Relaxed structures: Li3Sb

In Li3Sb, a fraction x of the Sb atoms was replaced by Bi. Every composition used one cell of 12 atoms with 3 of these sites, and the atoms and the lattice relaxed.

Li3Sb (Immm), relaxed in PBEsol (VASP):
{"group": "Immm", "cell": {"a": 4.592, "b": 4.593, "c": 6.485}, "sites": [["Li", "2c", 0, 0, 0.5], ["Li", "4j", 0, 0.5, 0.25], ["Sb", "2a", 0, 0, 0]]}

Li3Sb (Immm), relaxed in LDA (GPAW):
{"group": "Immm", "cell": {"a": 4.527, "b": 4.528, "c": 6.394}, "sites": [["Li", "2c", 0, 0, 0.5], ["Li", "4j", 0, 0.5, 0.25], ["Sb", "2a", 0, 0, 0]]}

Li9BiSb2 (Immm), relaxed in LDA (GPAW):
{"group": "Immm", "cell": {"a": 4.565, "b": 6.447, "c": 13.691}, "sites": [["Bi", "2a", 0, 0, 0], ["Li", "2d", 0, 0.5, 0], ["Li", "4h", 0, 0.2438, 0.5], ["Li", "4j", 0, 0.5, 0.3349], ["Li", "8l", 0, 0.2531, 0.1689], ["Sb", "4i", 0, 0, 0.3331]]}

Li3Bi (Immm), relaxed in PBEsol (VASP):
{"group": "Immm", "cell": {"a": 4.701, "b": 4.703, "c": 6.636}, "sites": [["Bi", "2a", 0, 0, 0], ["Li", "2c", 0, 0, 0.5], ["Li", "4j", 0, 0.5, 0.2499]]}

Li3Bi (Immm), relaxed in LDA (GPAW):
{"group": "Immm", "cell": {"a": 4.64, "b": 4.641, "c": 6.551}, "sites": [["Bi", "2a", 0, 0, 0], ["Li", "2c", 0, 0, 0.5], ["Li", "4j", 0, 0.5, 0.2499]]}
